Crystal record: WMo5N6 (P-3m1)

The starting structure is that of MoN (P6_3/mmc), with 1/6 of the Mo replaced by W in one ordered arrangement.

VASP relaxed the cell in PBE, with PBE PAW potentials (N, Mo_sv, W_sv), a 520 eV cutoff, Gaussian smearing of 0.1 eV. A copy was also relaxed with the machine-learned potential PET-OMAD-S.

Computing times, on virtual CPUs of a shared server
Method | k-points | One run
PBE (VASP) | 14×14×2 | 3.7 min on 2 CPUs
PET-OMAD-S | n/a | under 1 s on 1 CPU
One run is the wall time to compute the 12-atom cell from scratch, at fixed geometry with those k-points, plus any analysis of its bands, orbitals and charges, which differs between methods.

A machine-learned potential finds that this structure, once disturbed, distorts and gains at least 9 meV per atom. The density of states is a broadened average over interpolated bands, and can be 20% or more from the value at the Fermi level itself. The k-mesh alone can make changes of about 3% in the density of states, so its trend here is hardly resolved.

Property | PBE | PET-OMAD-S
Formation energy (eV/atom) | −0.383 | −0.586
Volume per atom (Å³) | 10.11 | 9.81
Bulk modulus (GPa) | n/a | 349
Density of states within 0.4 eV of E_F (states/eV per atom) | 0.48 | n/a

It has no band gap in PBE, and the states at the Fermi level are mainly Mo d.

At 0 K, PET-OMAD-S finds it unstable, with imaginary vibration in a supercell of 48 atoms (down to 162i cm⁻¹).

The crystal is trigonal (P-3m1). Its primitive cell in extended XYZ format, in Å:
12
Lattice="0 1.4288 -2.4748 0 1.4288 2.4748 17.146 0 0" pbc="T T T"
N 1.423 1.429 -0.825
N 4.294 1.429 0.825
N 7.148 1.429 -0.825
N 9.998 1.429 0.825
N 12.852 1.429 -0.825
N 15.723 1.429 0.825
Mo 2.88 0 0
Mo 5.726 0 0
Mo 8.573 0 0
Mo 11.42 0 0
Mo 14.266 0 0
W 0 0 0